Relaxed structures: Sn3ZnO4

In a sheet of Sn3ZnO4, a fraction x of the Zn atoms was replaced by Mg. Every composition used one cell of 16 atoms with 2 of these sites, and the atoms and the in-plane lattice relaxed.

A sheet of Sn3ZnO4, relaxed in PBEsol (VASP):
16
Lattice="0 -8.0165 0 7.2826 4.0082 0 0 0 15.3235" pbc="T T F"
Sn 1.719 -4.008 6.509
Sn 5.563 -4.008 6.509
Sn 1.719 0 6.509
Sn 5.563 0 6.509
O 1.738 -6.012 7.564
O 3.641 -4.008 7.621
O 1.738 -2.004 7.564
O 5.544 -2.004 7.564
O 3.641 0 7.621
O 5.544 2.004 7.564
O 0 -4.008 7.879
O 0 0 7.879
Zn 3.641 -2.004 8.006
Zn 3.641 2.004 8.006
Sn 0 -6.012 8.901
Sn 0 -2.004 8.901

A sheet of Sn6MgZnO8, relaxed in PBEsol (VASP):
16
Lattice="0 -7.6971 0 7.6008 3.8486 0 0 0 15.4023" pbc="T T F"
Sn 1.777 -3.861 6.512
Sn 5.824 -3.861 6.512
Sn 1.777 0.012 6.512
Sn 5.824 0.012 6.512
O 3.8 -3.854 7.474
O 3.8 0.006 7.474
O 1.834 -1.924 7.644
O 5.767 -1.924 7.644
O 1.838 -5.773 7.7
O 5.762 1.924 7.7
O 0 -3.849 7.823
O 0 0 7.823
Zn 3.8 -1.924 7.946
Mg 3.8 1.924 7.996
Sn 0.001 -1.924 8.919
Sn 7.599 -1.924 8.919

A sheet of Sn3MgO4, relaxed in PBEsol (VASP):
16
Lattice="0 -7.7579 0 7.55 3.8789 0 0 0 15.3995" pbc="T T F"
Sn 1.773 -3.879 6.515
Sn 5.777 -3.879 6.515
Sn 1.773 0 6.515
Sn 5.777 0 6.515
O 3.775 -3.879 7.524
O 3.775 0 7.524
O 1.816 -5.818 7.651
O 1.816 -1.939 7.651
O 5.734 -1.939 7.651
O 5.734 1.939 7.651
O 0 -3.879 7.824
O 0 0 7.824
Mg 3.775 -1.939 7.967
Mg 3.775 1.939 7.967
Sn 0 -5.818 8.898
Sn 0 -1.939 8.898
